Relaxed structures from a DFT study of Re on Si's site in GeSi (F-43m)

They can include metastable forms and reference structures, such as a clean host or a free molecule. Learned potentials proposed many of the starting structures, and made any amorphous part.

A periodic cell (Ge27ReSi26, charge +3, atomic moments summing to 1.3 μB), relaxed in r2SCAN:
54
Lattice="-8.3202 0 8.3202 0 8.3202 8.3202 -8.3202 8.3202 0" pbc="T T T"
Re -8.262 8.368 2.71
Ge -8.28 11.005 2.725
Ge -5.533 2.797 2.757
Si -4.167 4.222 4.095
Si -6.949 6.925 4.125
Si -9.78 9.687 4.233
Ge -5.502 0.012 5.504
Ge -8.286 2.767 5.545
Ge -2.814 2.933 5.577
Ge -5.51 5.555 5.584
Ge -8.364 8.332 5.611
Si -9.705 6.848 6.937
Si -4.145 6.989 6.907
Si -12.436 9.687 6.894
Si -6.905 9.721 6.919
Si -9.642 12.534 6.932
Si -6.904 4.096 6.965
Ge -11.079 2.785 8.302
Ge -8.289 5.51 8.33
Ge -13.831 5.58 8.282
Ge -2.818 5.551 8.261
Ge -11.045 8.332 8.276
Ge -5.548 8.333 8.322
Ge -8.303 11.119 8.306
Ge -16.324 8.651 8.443
Ge -13.923 10.905 8.393
Si -12.514 7.017 9.65
Si -9.709 4.133 9.706
Si -6.921 6.915 9.697
Si -9.675 9.703 9.678
Si -4.146 9.721 9.679
Si -12.497 12.421 9.691
Si -6.878 12.487 9.652
Si -9.687 15.224 9.732
Ge -14.008 8.702 10.718
Ge -5.554 5.512 11.065
Ge -11.1 5.629 11.064
Ge -8.295 8.344 11.073
Ge -2.837 8.321 11.132
Ge -11.076 11.089 11.067
Ge -8.314 13.79 11.083
Si -12.52 9.701 12.409
Si -9.691 6.958 12.458
Si -6.902 9.705 12.455
Si -15.255 12.449 12.473
Si -9.706 12.426 12.495
Si -12.483 15.169 12.486
Ge -11.08 8.365 13.835
Ge -13.852 11.105 13.847
Ge -8.299 5.62 13.859
Ge -11.085 13.83 13.863
Si -12.471 12.452 15.241
Si -9.657 9.699 15.28
Si -15.202 15.324 15.276

A periodic cell (Ge27ReSi26, charge +3, atomic moments summing to 2.8 μB), relaxed in r2SCAN:
54
Lattice="-8.3202 0 8.3202 0 8.3202 8.3202 -8.3202 8.3202 0" pbc="T T T"
Re -8.121 8.573 2.543
Ge -2.801 0.021 2.78
Ge -5.541 2.78 2.764
Si -4.173 4.192 4.112
Si -6.95 6.931 4.124
Si -9.764 9.726 4.218
Ge -5.528 5.577 5.534
Ge -2.817 2.877 5.576
Ge -8.331 8.342 5.571
Si -6.958 4.176 6.905
Si -9.704 6.889 6.929
Si -4.158 6.968 6.913
Si -12.458 9.656 6.923
Si -6.912 9.72 6.92
Si -9.664 12.502 6.933
Ge -5.407 2.907 8.191
Ge -11.08 2.785 8.308
Ge -13.849 5.555 8.296
Ge -8.305 5.552 8.335
Ge -2.788 5.558 8.272
Ge -11.054 8.319 8.314
Ge -5.547 8.338 8.314
Ge -8.313 11.102 8.311
Ge -16.539 8.396 8.363
Si -9.71 4.149 9.7
Si -6.92 6.934 9.702
Si -12.495 6.955 9.668
Si -9.684 9.698 9.697
Si -4.152 9.719 9.681
Si -6.9 12.467 9.671
Si -9.705 15.212 9.729
Si -12.448 12.489 9.753
Ge -13.926 8.441 10.944
Ge -11.093 5.589 11.073
Ge -5.551 5.557 11.093
Ge -8.307 8.329 11.088
Ge -16.604 11.08 11.05
Ge -11.078 11.075 11.094
Ge -8.317 13.799 11.094
Si -12.507 9.693 12.449
Si -9.702 6.939 12.469
Si -6.917 9.695 12.467
Si -9.706 12.437 12.501
Si -15.249 12.466 12.474
Si -12.464 15.212 12.494
Ge -11.086 8.343 13.843
Ge -5.535 8.32 13.841
Ge -13.86 11.109 13.85
Ge -8.308 5.58 13.851
Ge -8.303 11.07 13.871
Ge -11.084 13.845 13.871
Si -12.469 12.457 15.241
Si -9.689 9.683 15.272
Si -15.227 15.266 15.258

A periodic cell (Ge27ReSi26, charge +1, atomic moments summing to 1.8 μB), relaxed in r2SCAN:
54
Lattice="-8.3202 0 8.3202 0 8.3202 8.3202 -8.3202 8.3202 0" pbc="T T T"
Ge -0.071 2.837 2.847
Ge -2.786 5.565 2.783
Ge -5.556 8.304 2.755
Si -4.168 4.164 4.15
Si -6.954 6.928 4.16
Si -9.729 9.668 4.184
Ge -2.77 2.8 5.547
Ge -5.533 5.563 5.534
Ge -0.005 5.564 5.564
Ge -8.313 8.313 5.561
Ge -2.767 8.294 5.55
Ge -5.541 11.077 5.553
Si -6.953 4.184 6.902
Si -9.706 6.923 6.928
Si -4.161 6.938 6.941
Si -12.453 9.668 6.907
Si -6.932 9.708 6.938
Si -9.692 12.483 6.944
Ge -5.468 2.836 8.249
Ge -8.315 5.552 8.32
Ge -2.754 5.562 8.312
Ge -11.072 8.313 8.319
Ge -5.548 8.318 8.32
Ge -8.313 11.088 8.323
Ge -2.779 11.079 8.317
Ge -5.536 13.842 8.314
Ge -8.314 16.608 8.331
Si -9.734 4.184 9.68
Si -12.476 6.929 9.674
Si -6.936 6.942 9.704
Si -9.698 9.708 9.704
Si -4.167 9.71 9.705
Re -15.262 9.813 9.696
Si -12.446 12.504 9.739
Si -6.93 12.478 9.705
Si -9.71 15.242 9.751
Ge -5.552 5.557 11.085
Ge -8.318 8.319 11.091
Ge -2.793 8.318 11.09
Ge -11.082 11.075 11.099
Ge -5.548 11.092 11.089
Ge -8.318 13.841 11.103
Si -9.697 6.937 12.476
Si -12.47 9.7 12.487
Si -6.931 9.709 12.47
Si -15.223 12.505 12.511
Si -9.711 12.471 12.488
Si -12.479 15.245 12.477
Ge -5.546 8.316 13.845
Ge -8.318 11.08 13.858
Ge -11.094 13.86 13.863
Si -9.707 9.707 15.249
Si -12.469 12.47 15.244
Si -15.213 15.247 15.251

A periodic cell (Ge27ReSi26, charge -1), relaxed in r2SCAN:
54
Lattice="-8.3202 0 8.3202 0 8.3202 8.3202 -8.3202 8.3202 0" pbc="T T T"
Ge -5.546 2.777 2.771
Ge -8.322 5.552 2.78
Ge -11.09 8.317 2.774
Si -9.693 9.711 4.146
Si -4.152 4.162 4.163
Si -6.924 6.941 4.159
Ge -5.552 5.547 5.54
Ge -13.864 8.317 5.549
Ge -8.32 8.314 5.541
Ge -2.77 8.299 5.547
Ge -11.09 11.069 5.547
Ge -8.324 2.77 5.557
Si -6.93 4.169 6.934
Si -9.705 6.939 6.932
Si -4.159 6.927 6.936
Si -12.49 9.712 6.944
Si -6.932 9.714 6.924
Si -9.707 12.483 6.928
Ge -8.307 0.024 8.329
Ge -11.083 2.772 8.313
Ge -5.572 2.771 8.343
Ge -13.859 5.552 8.314
Ge -8.32 5.55 8.315
Ge -11.094 8.317 8.317
Ge -5.544 8.324 8.318
Ge -8.316 11.096 8.32
Ge -11.084 13.867 8.332
Si -9.704 4.172 9.704
Si -12.48 6.944 9.708
Si -6.93 6.938 9.706
Re -15.247 9.708 9.711
Si -9.711 9.715 9.705
Si -4.151 9.716 9.706
Si -12.483 12.485 9.71
Si -6.931 12.496 9.706
Si -9.703 15.264 9.705
Ge -8.296 2.773 11.064
Ge -11.1 5.552 11.083
Ge -13.87 8.337 11.09
Ge -8.318 8.324 11.093
Ge -11.1 11.089 11.1
Ge -13.862 13.87 11.097
Si -9.7 6.928 12.478
Si -12.468 9.685 12.488
Si -6.931 9.716 12.486
Si -15.249 12.485 12.474
Si -9.702 12.477 12.478
Si -12.478 15.261 12.48
Ge -13.858 11.089 13.855
Ge -16.625 13.867 13.872
Ge -11.092 13.862 13.865
Si -9.712 9.687 15.246
Si -12.481 12.479 15.254
Si -15.255 15.264 15.255

A periodic cell (Ge27ReSi26, charge -3), relaxed in r2SCAN:
54
Lattice="-8.3202 0 8.3202 0 8.3202 8.3202 -8.3202 8.3202 0" pbc="T T T"
Ge -5.543 2.8 2.775
Ge -8.333 5.592 2.777
Ge -11.074 8.334 2.778
Ge -5.348 8.176 2.976
Si -9.658 9.759 4.115
Si -4.144 4.186 4.177
Si -6.911 6.908 4.212
Ge -11.096 5.559 5.544
Ge -8.327 8.324 5.527
Ge -11.091 11.056 5.548
Ge -8.326 2.787 5.581
Ge -5.559 5.52 5.583
Ge -13.861 8.334 5.566
Si -9.7 6.953 6.941
Si -4.153 6.954 6.914
Si -6.946 9.737 6.916
Si -9.728 12.525 6.912
Si -6.903 4.138 6.978
Si -12.526 9.76 6.982
Ge -11.057 2.784 8.313
Ge -8.323 5.526 8.316
Ge -13.86 5.593 8.309
Ge -2.78 5.575 8.346
Ge -11.114 8.324 8.313
Ge -5.551 8.343 8.309
Ge -8.334 11.132 8.309
Ge -8.257 0.173 8.38
Ge -14.038 10.999 8.441
Si -9.656 4.134 9.736
Si -12.421 6.902 9.733
Si -6.938 6.945 9.702
Si -9.725 9.736 9.698
Si -4.147 9.73 9.704
Si -12.532 12.475 9.653
Si -6.934 12.524 9.705
Si -9.681 15.319 9.663
Re -15.069 9.463 9.885
Ge -16.511 10.994 10.928
Ge -11.052 5.514 11.083
Ge -8.329 8.341 11.091
Ge -11.117 11.134 11.076
Ge -13.864 13.867 11.097
Si -15.308 12.476 12.432
Si -9.726 6.954 12.49
Si -6.935 9.732 12.493
Si -12.461 9.756 12.502
Si -9.699 12.493 12.47
Si -12.488 15.282 12.472
Ge -13.885 11.133 13.845
Ge -8.294 5.576 13.863
Ge -11.087 8.369 13.875
Si -9.694 9.683 15.263
Si -12.488 12.491 15.262
Si -15.294 15.319 15.28

A periodic cell (Ge27ReSi26, charge -2, atomic moments summing to 0.6 μB), relaxed in r2SCAN:
54
Lattice="-8.3202 0 8.3202 0 8.3202 8.3202 -8.3202 8.3202 0" pbc="T T T"
Ge -5.546 2.789 2.773
Ge -8.319 5.587 2.775
Ge -11.084 8.325 2.776
Ge -5.479 8.332 2.855
Si -9.674 9.734 4.127
Si -4.146 4.171 4.171
Si -6.905 6.945 4.181
Ge -11.094 5.552 5.547
Ge -8.322 8.324 5.54
Ge -11.091 11.056 5.549
Ge -8.324 2.786 5.557
Ge -5.552 5.536 5.555
Ge -13.865 8.325 5.554
Si -4.154 6.935 6.928
Si -9.706 6.951 6.939
Si -6.932 9.724 6.929
Si -9.716 12.493 6.925
Si -6.918 4.154 6.951
Si -12.515 9.736 6.965
Ge -8.343 0.085 8.288
Ge -11.082 2.786 8.317
Ge -8.328 5.538 8.312
Ge -13.868 5.588 8.32
Ge -11.104 8.328 8.321
Ge -5.544 8.323 8.318
Ge -8.319 11.11 8.322
Ge -11.09 13.869 8.339
Ge -13.967 11.052 8.399
Si -9.685 4.154 9.723
Si -6.934 6.932 9.706
Si -12.468 6.951 9.735
Re -15.22 9.579 9.742
Si -9.712 9.725 9.709
Si -4.154 9.724 9.706
Si -12.506 12.473 9.688
Si -6.932 12.515 9.708
Si -9.701 15.29 9.68
Ge -16.556 11.051 10.998
Ge -11.089 5.541 11.082
Ge -8.321 8.324 11.094
Ge -11.105 11.108 11.093
Ge -13.86 13.861 11.102
Si -9.712 6.936 12.485
Si -12.455 9.718 12.509
Si -6.934 9.724 12.485
Si -15.274 12.476 12.458
Si -9.698 12.498 12.469
Si -12.483 15.27 12.477
Ge -11.093 8.328 13.868
Ge -13.867 11.109 13.857
Ge -16.626 13.869 13.87
Si -9.727 9.713 15.229
Si -12.491 12.498 15.264
Si -15.281 15.288 15.254

A periodic cell (Ge27ReSi26, charge +2, atomic moments summing to 0.6 μB), relaxed in r2SCAN:
54
Lattice="-8.3202 0 8.3202 0 8.3202 8.3202 -8.3202 8.3202 0" pbc="T T T"
Re -8.26 8.372 2.713
Si -4.171 4.224 4.09
Si -6.957 6.925 4.113
Si -9.77 9.696 4.221
Ge -5.501 0.005 5.501
Ge -8.284 2.751 5.551
Ge -2.806 2.936 5.571
Ge -5.51 5.566 5.578
Ge -8.359 8.341 5.607
Si -9.691 6.854 6.934
Si -4.145 7.009 6.906
Si -12.432 9.69 6.891
Si -6.902 9.736 6.918
Si -9.636 12.537 6.936
Si -6.893 4.097 6.959
Ge -8.28 5.498 8.325
Ge -13.844 5.576 8.294
Ge -2.808 5.566 8.26
Ge -11.043 8.323 8.274
Ge -5.554 8.326 8.322
Ge -8.302 11.101 8.316
Ge -16.346 8.617 8.439
Ge -13.901 10.925 8.382
Si -12.519 7.026 9.648
Si -9.705 4.131 9.708
Si -6.925 6.919 9.699
Si -9.68 9.706 9.689
Si -4.15 9.732 9.675
Si -12.485 12.427 9.683
Si -6.889 12.497 9.665
Si -9.677 15.223 9.74
Ge -14.003 8.67 10.735
Ge -16.597 11.018 11.042
Ge -11.102 5.622 11.053
Ge -8.303 8.315 11.074
Ge -2.833 8.33 11.124
Ge -11.08 11.075 11.069
Ge -5.542 11.098 11.079
Ge -13.869 13.824 11.056
Ge -8.322 13.771 11.09
Si -12.535 9.71 12.41
Si -9.705 6.959 12.468
Si -6.918 9.702 12.457
Si -15.258 12.448 12.469
Si -9.711 12.427 12.503
Si -12.48 15.175 12.475
Ge -11.077 8.374 13.83
Ge -13.845 11.101 13.847
Ge -8.289 5.617 13.857
Ge -11.084 13.826 13.864
Si -9.658 9.705 15.296
Si -12.479 12.478 15.251
Si -15.205 15.335 15.281
Ge -11.08 11.099 16.618

A periodic cell (Ge27ReSi26, charge +2, atomic moments summing to 2.1 μB), relaxed in r2SCAN:
54
Lattice="-8.3202 0 8.3202 0 8.3202 8.3202 -8.3202 8.3202 0" pbc="T T T"
Re -8.206 8.441 2.651
Ge -5.533 2.784 2.761
Si -4.16 4.2 4.112
Si -6.925 6.932 4.129
Si -9.754 9.733 4.208
Ge -13.849 8.329 5.54
Ge -8.291 2.765 5.563
Ge -2.816 2.87 5.581
Ge -5.52 5.562 5.551
Ge -8.332 8.336 5.573
Si -6.908 4.14 6.949
Si -9.703 6.893 6.93
Si -4.145 6.977 6.903
Si -12.479 9.696 6.946
Si -6.904 9.728 6.909
Si -9.659 12.512 6.926
Ge -11.07 2.789 8.302
Ge -8.299 5.538 8.322
Ge -13.843 5.569 8.289
Ge -2.796 5.551 8.268
Ge -11.069 8.324 8.304
Ge -5.539 8.34 8.31
Ge -13.848 11.087 8.342
Ge -8.305 11.106 8.307
Ge -16.52 8.44 8.413
Si -9.686 4.136 9.704
Si -6.917 6.936 9.693
Si -12.516 6.986 9.679
Si -9.688 9.707 9.689
Si -4.139 9.726 9.678
Si -12.474 12.471 9.71
Si -6.888 12.479 9.663
Si -9.704 15.213 9.702
Ge -13.987 8.545 10.861
Ge -16.572 11.008 11.017
Ge -5.542 5.549 11.081
Ge -11.09 5.595 11.06
Ge -8.301 8.341 11.08
Ge -2.8 8.331 11.104
Ge -11.084 11.093 11.084
Ge -8.308 13.811 11.085
Si -12.519 9.693 12.419
Si -15.253 12.454 12.447
Si -9.696 6.948 12.459
Si -6.911 9.705 12.47
Si -9.694 12.441 12.494
Si -12.472 15.219 12.495
Ge -8.298 5.586 13.843
Ge -11.082 8.361 13.829
Ge -13.853 11.112 13.835
Ge -11.078 13.849 13.861
Si -12.465 12.463 15.235
Si -9.673 9.684 15.276
Si -15.24 15.29 15.275

A periodic cell (Ge27ReSi26, charge -2, atomic moments summing to 0.7 μB), relaxed in r2SCAN:
54
Lattice="-8.3202 0 8.3202 0 8.3202 8.3202 -8.3202 8.3202 0" pbc="T T T"
Si -4.206 4.197 4.128
Si -6.969 7.015 4.054
Si -9.725 9.718 4.114
Ge -2.818 2.795 5.508
Ge -5.598 5.6 5.494
Ge -8.382 8.296 5.511
Ge -5.602 11.034 5.501
Si -6.932 4.168 6.938
Si -9.762 6.911 6.899
Si -4.18 6.968 6.888
Si -12.536 9.733 6.934
Si -7.006 9.698 6.89
Si -9.742 12.502 6.895
Ge -8.366 5.538 8.29
Ge -2.745 5.63 8.285
Ge -11.146 8.303 8.277
Ge -5.589 8.329 8.286
Ge -8.369 11.097 8.287
Ge -2.757 11.067 8.31
Ge -13.934 11.064 8.399
Ge -16.376 8.449 8.609
Si -12.466 12.54 9.635
Si -9.716 4.165 9.722
Si -6.994 6.948 9.667
Si -12.594 7.01 9.686
Si -9.773 9.708 9.655
Si -4.189 9.707 9.69
Si -6.978 12.489 9.68
Si -9.667 15.305 9.684
Ge -14.375 8.466 10.593
Ge -5.599 5.562 11.036
Ge -16.586 11.026 11.014
Re -14.015 10.978 10.96
Ge -11.154 5.598 11.057
Ge -8.371 8.338 11.068
Ge -2.807 8.293 11.075
Ge -11.169 11.045 11.056
Ge -5.586 11.098 11.068
Ge -8.383 13.839 11.097
Si -12.656 9.528 12.335
Si -9.759 6.965 12.473
Si -6.965 9.712 12.472
Si -9.76 12.415 12.475
Si -15.343 12.506 12.489
Si -12.523 15.228 12.467
Ge -11.141 13.819 13.841
Ge -8.343 5.619 13.886
Ge -5.585 8.303 13.864
Ge -11.109 8.403 13.86
Ge -8.348 11.067 13.904
Si -12.506 12.415 15.219
Si -15.298 15.303 15.314
Si -9.614 9.614 15.367
Ge -13.88 13.839 16.596

A periodic cell (Ge27ReSi26, charge -2, atomic moments summing to 0.7 μB), relaxed in r2SCAN:
54
Lattice="-8.3202 0 8.3202 0 8.3202 8.3202 -8.3202 8.3202 0" pbc="T T T"
Ge -4.679 7.494 3.584
Si -7.145 7.251 3.81
Si -4.2 4.294 4.067
Si -9.712 9.758 4.13
Ge -2.828 2.869 5.438
Ge -5.707 5.647 5.44
Ge -8.392 8.34 5.542
Ge -8.259 2.723 5.637
Si -4.193 6.995 6.791
Si -9.735 12.532 6.847
Si -9.645 6.862 6.936
Si -6.939 9.729 6.885
Si -12.449 9.752 6.875
Si -6.799 4.021 7.044
Ge -2.811 5.625 8.205
Ge -11.037 8.335 8.195
Ge -10.949 2.72 8.325
Ge -8.255 5.441 8.325
Ge -5.538 8.336 8.275
Ge -8.336 11.143 8.252
Ge -16.26 8.281 8.641
Ge -13.836 10.788 8.593
Si -12.78 7.252 9.434
Si -12.449 12.496 9.607
Si -9.689 15.222 9.641
Si -6.913 6.924 9.671
Si -9.697 9.725 9.651
Si -4.125 9.706 9.673
Si -6.924 12.49 9.661
Si -9.537 4.021 9.782
Re -14.451 8.896 10.453
Ge -11.143 5.641 10.88
Ge -11.049 11.173 11.032
Ge -8.307 8.333 11.053
Ge -16.31 10.786 11.054
Ge -5.529 11.104 11.058
Ge -13.843 13.845 11.059
Ge -8.369 13.816 11.065
Ge -11.058 16.628 11.066
Si -12.85 9.975 12.051
Si -9.795 6.993 12.394
Si -15.303 12.496 12.45
Si -6.91 9.704 12.466
Si -9.644 12.409 12.519
Si -12.446 15.214 12.457
Ge -8.376 5.624 13.771
Ge -11.138 8.494 13.77
Ge -13.877 11.174 13.848
Ge -13.835 16.623 13.849
Ge -11.05 13.826 13.854
Si -15.264 15.217 15.219
Si -12.385 12.404 15.257
Si -9.545 9.55 15.359
Ge -13.836 13.81 16.534

A periodic cell (Ge64ReSi63, charge +1, atomic moments summing to 1.7 μB), relaxed in r2SCAN:
128
Lattice="-11.0936 0 11.0936 0 11.0936 11.0936 -11.0936 11.0936 0" pbc="T T T"
Ge -5.547 5.544 0.001
Ge -0.027 2.804 2.804
Ge -2.784 5.557 2.784
Ge -5.542 8.316 2.787
Ge -8.287 11.064 2.805
Si -4.165 4.156 4.157
Si -6.934 6.925 4.16
Si -9.726 9.692 4.176
Si -12.495 12.467 4.176
Ge -11.093 5.543 5.548
Ge -5.544 5.545 5.55
Ge -13.867 8.319 5.548
Ge -2.773 8.317 5.548
Ge -2.782 2.783 5.557
Ge -0.008 5.557 5.559
Ge -8.307 8.317 5.552
Ge -11.097 11.094 5.557
Ge -5.541 11.084 5.553
Ge -8.323 13.869 5.56
Si -6.936 4.157 6.929
Si -9.714 6.937 6.931
Si -4.16 6.932 6.935
Si -12.483 9.702 6.937
Si -6.934 9.709 6.943
Si -15.253 12.47 6.934
Si -9.71 12.481 6.939
Si -12.477 15.251 6.939
Ge -8.317 0.001 8.315
Ge -5.538 2.783 8.313
Ge -13.866 5.546 8.322
Ge -2.774 5.547 8.321
Ge -8.311 5.556 8.311
Ge -16.64 8.319 8.322
Ge -11.092 8.322 8.322
Ge -5.546 8.316 8.323
Ge -0.01 8.317 8.317
Ge -13.865 11.093 8.322
Ge -8.323 11.097 8.325
Ge -2.779 11.084 8.315
Ge -11.094 13.866 8.327
Ge -5.548 13.866 8.323
Ge -8.319 16.638 8.323
Si -9.721 4.178 9.693
Si -12.482 6.936 9.705
Si -6.938 6.937 9.713
Si -15.249 9.702 9.704
Si -9.707 9.707 9.709
Si -4.167 9.71 9.711
Si -18.011 12.468 9.694
Si -12.477 12.476 9.71
Si -6.932 12.479 9.71
Si -15.249 15.25 9.711
Si -9.704 15.252 9.709
Si -12.477 18.022 9.711
Ge -8.293 2.802 11.069
Ge -11.093 5.557 11.095
Ge -5.536 5.556 11.087
Ge -13.865 8.322 11.095
Ge -8.322 8.325 11.098
Ge -2.777 8.317 11.085
Ge -16.63 11.094 11.091
Ge -11.09 11.093 11.098
Ge -5.548 11.097 11.101
Ge -0.026 11.069 11.065
Ge -13.861 13.866 11.094
Ge -8.319 13.865 11.095
Ge -2.784 13.87 11.097
Ge -11.093 16.635 11.096
Ge -8.318 19.402 11.093
Si -12.495 4.178 12.467
Si -15.256 6.937 12.472
Si -9.705 6.935 12.482
Si -18.009 9.691 12.46
Si -12.478 9.707 12.481
Si -6.933 9.707 12.484
Re -20.8 12.477 12.487
Si -15.248 12.481 12.477
Si -9.706 12.481 12.482
Si -4.162 12.482 12.486
Si -18.01 15.27 12.496
Si -12.479 15.252 12.484
Si -6.934 15.252 12.479
Si -15.249 18.03 12.49
Si -9.707 18.021 12.481
Si -12.492 20.787 12.499
Ge -8.318 5.556 13.869
Ge -11.09 8.324 13.866
Ge -5.546 8.322 13.869
Ge -13.863 11.097 13.865
Ge -8.321 11.095 13.866
Ge -2.78 11.093 13.87
Ge -16.628 13.87 13.865
Ge -11.093 13.865 13.868
Ge -5.553 13.866 13.867
Ge -13.865 16.639 13.869
Ge -8.321 16.636 13.866
Ge -11.095 19.403 13.869
Si -12.475 6.938 15.25
Si -15.245 9.71 15.253
Si -9.703 9.707 15.254
Si -18.008 12.505 15.272
Si -12.478 12.479 15.255
Si -6.934 12.476 15.254
Si -20.783 15.273 15.272
Si -15.25 15.256 15.259
Si -9.708 15.252 15.253
Si -18.023 18.029 15.258
Si -12.482 18.022 15.259
Si -15.254 20.797 15.258
Ge -8.318 8.322 16.641
Ge -11.087 11.098 16.639
Ge -5.549 11.092 16.641
Ge -13.864 13.866 16.64
Ge -8.32 13.866 16.635
Ge -16.638 16.642 16.642
Si -12.476 9.71 18.02
Si -15.253 12.488 18.028
Si -9.701 12.482 18.026
Si -18.022 15.256 18.03
Si -12.482 15.254 18.027
Si -20.79 18.03 18.032
Si -15.252 18.026 18.029
Si -18.024 20.797 18.028
Ge -11.09 13.868 19.406
Si -12.497 12.503 20.785
Si -15.255 15.255 20.797
Si -18.022 18.022 20.798
Si -20.78 20.785 20.788

A periodic cell (Ge64ReSi63, charge -1), relaxed in r2SCAN:
128
Lattice="-11.0936 0 11.0936 0 11.0936 11.0936 -11.0936 11.0936 0" pbc="T T T"
Ge -8.322 8.326 0.003
Ge -11.085 11.097 0.011
Ge -8.319 5.549 2.775
Ge -11.091 8.325 2.772
Ge -13.859 11.092 2.772
Ge -11.087 13.855 2.767
Si -4.158 4.158 4.159
Si -6.93 6.934 4.164
Si -9.7 9.701 4.165
Si -12.486 12.485 4.165
Ge -5.544 5.543 5.549
Ge -13.866 8.319 5.546
Ge -2.77 8.316 5.544
Ge -11.093 11.095 5.541
Ge -8.325 8.313 5.553
Ge -13.873 13.862 5.553
Si -6.934 4.159 6.936
Si -9.709 6.931 6.936
Si -4.16 6.934 6.934
Si -12.476 9.71 6.928
Si -6.93 9.703 6.931
Si -15.254 12.476 6.933
Si -9.706 12.479 6.93
Si -12.48 15.252 6.932
Ge -11.093 2.773 8.325
Ge -13.867 5.544 8.321
Ge -8.326 5.547 8.318
Ge -2.775 5.544 8.32
Ge -16.642 8.319 8.323
Ge -11.099 8.32 8.32
Ge -5.55 8.316 8.324
Ge -19.415 11.092 8.329
Ge -13.868 11.088 8.32
Ge -8.319 11.092 8.317
Ge -16.635 13.862 8.315
Ge -11.093 13.865 8.32
Si -9.702 4.16 9.706
Si -12.477 6.928 9.71
Si -6.936 6.927 9.71
Si -15.259 9.71 9.712
Si -9.706 9.704 9.704
Si -4.157 9.705 9.704
Si -18.023 12.486 9.702
Si -12.482 12.477 9.706
Si -6.932 12.477 9.705
Si -15.256 15.252 9.708
Si -9.706 15.253 9.707
Si -12.483 18.029 9.704
Ge -13.863 2.772 11.094
Ge -11.095 5.541 11.094
Ge -13.868 8.32 11.089
Ge -8.323 8.318 11.095
Ge -16.648 11.094 11.095
Ge -11.095 11.09 11.093
Ge -5.544 11.092 11.093
Ge -19.421 13.857 11.101
Ge -13.868 13.865 11.095
Ge -8.32 13.865 11.094
Ge -16.636 16.642 11.1
Ge -11.096 16.641 11.091
Ge -13.875 19.406 11.097
Si -12.481 4.159 12.485
Si -15.252 6.931 12.478
Si -9.706 6.925 12.481
Si -18.023 9.702 12.488
Si -12.483 9.704 12.482
Si -6.931 9.705 12.479
Re -20.802 12.481 12.48
Si -15.258 12.479 12.48
Si -9.707 12.476 12.481
Si -4.156 12.478 12.481
Si -18.025 15.254 12.474
Si -12.48 15.253 12.481
Si -6.933 15.254 12.48
Si -15.255 18.025 12.484
Si -9.708 18.027 12.479
Si -12.485 20.792 12.473
Ge -13.869 5.548 13.861
Ge -16.634 8.313 13.862
Ge -11.092 8.317 13.864
Ge -19.425 11.099 13.858
Ge -13.871 11.092 13.868
Ge -8.319 11.09 13.868
Ge -16.647 13.866 13.867
Ge -11.094 13.865 13.868
Ge -5.547 13.865 13.866
Ge -19.412 16.632 13.868
Ge -13.867 16.641 13.871
Ge -16.64 19.413 13.873
Si -15.257 15.248 15.249
Si -12.474 18.031 15.248
Si -15.247 20.803 15.249
Si -12.477 6.927 15.251
Si -15.257 9.704 15.257
Si -9.708 9.704 15.256
Si -18.027 12.472 15.253
Si -12.482 12.477 15.255
Si -6.932 12.477 15.255
Si -20.806 15.253 15.255
Si -9.707 15.254 15.254
Si -18.03 18.021 15.25
Ge -16.638 11.1 16.644
Ge -11.095 11.092 16.644
Ge -19.414 13.866 16.634
Ge -13.868 13.87 16.64
Ge -8.322 13.865 16.641
Ge -22.181 16.642 16.645
Ge -16.642 16.637 16.639
Ge -11.098 16.639 16.641
Ge -19.409 19.413 16.641
Ge -16.641 22.179 16.641
Si -12.484 9.705 18.03
Si -15.252 12.48 18.028
Si -9.706 12.478 18.032
Si -18.032 15.248 18.023
Si -12.477 15.248 18.031
Si -20.797 18.025 18.026
Si -15.255 18.026 18.027
Si -18.032 20.803 18.034
Ge -13.867 11.101 19.414
Ge -16.64 13.869 19.413
Ge -19.41 16.64 19.415
Ge -22.183 19.407 19.407
Si -12.478 12.475 20.802
Si -15.25 15.247 20.804
Si -18.033 18.031 20.807
Si -20.809 20.794 20.797
Ge -16.64 16.639 22.183
